Relaxed structures: PtGeSb2Te5

In PtGeSb2Te5, one Ge atom in 4 was replaced by Ga or In. All runs used one cell of 36 atoms, in which the atoms and the lattice relaxed.

Ga substituting for Ge in PtGeSb2Te5 (P3m1), 1 in 4, relaxed in rev-vdW-DF2 (VASP):
{"group": "P3m1", "cell": {"a": 8.33, "c": 16.905}, "sites": [["Ga", "1a", 0, 0, 0.0921], ["Ge", "3d", 0.501, 0.002, 0.0974], ["Pt", "1b", "1/3", "2/3", 0.8982], ["Pt", "3d", 0.3322, 0.1661, 0.8996], ["Sb", "1c", "2/3", "1/3", 0.3179], ["Sb", "1c", "2/3", "1/3", 0.6858], ["Sb", "3d", 0.1663, 0.3327, 0.6888], ["Sb", "3d", 0.1667, 0.3334, 0.3204], ["Te", "1a", 0, 0, 0.4281], ["Te", "1a", 0, 0, 0.8192], ["Te", "1b", "1/3", "2/3", 0.1912], ["Te", "1b", "1/3", "2/3", 0.5832], ["Te", "1c", "2/3", "1/3", 0.9802], ["Te", "3d", 0.0004, 0.5002, 0.8167], ["Te", "3d", 0.1684, 0.3368, 0.9805], ["Te", "3d", 0.3333, 0.1666, 0.5797], ["Te", "3d", 0.3341, 0.1671, 0.1915], ["Te", "3d", 0.5004, 0.0008, 0.4269]]}

In substituting for Ge in PtGeSb2Te5 (P3m1), 1 in 4, relaxed in rev-vdW-DF2 (VASP):
{"group": "P3m1", "cell": {"a": 8.36, "c": 16.933}, "sites": [["Ge", "3d", 0.5011, 0.0023, 0.0973], ["In", "1a", 0, 0, 0.0923], ["Pt", "1b", "1/3", "2/3", 0.8942], ["Pt", "3d", 0.3333, 0.1667, 0.8983], ["Sb", "1c", "2/3", "1/3", 0.3239], ["Sb", "1c", "2/3", "1/3", 0.6839], ["Sb", "3d", 0.166, 0.332, 0.6892], ["Sb", "3d", 0.1677, 0.3354, 0.3206], ["Te", "1a", 0, 0, 0.4258], ["Te", "1a", 0, 0, 0.8198], ["Te", "1b", "1/3", "2/3", 0.1899], ["Te", "1b", "1/3", "2/3", 0.5853], ["Te", "1c", "2/3", "1/3", 0.9784], ["Te", "3d", 0.0021, 0.5011, 0.429], ["Te", "3d", 0.1707, 0.3414, 0.978], ["Te", "3d", 0.332, 0.166, 0.5797], ["Te", "3d", 0.3428, 0.1714, 0.1956], ["Te", "3d", 0.5004, 0.0008, 0.8146]]}
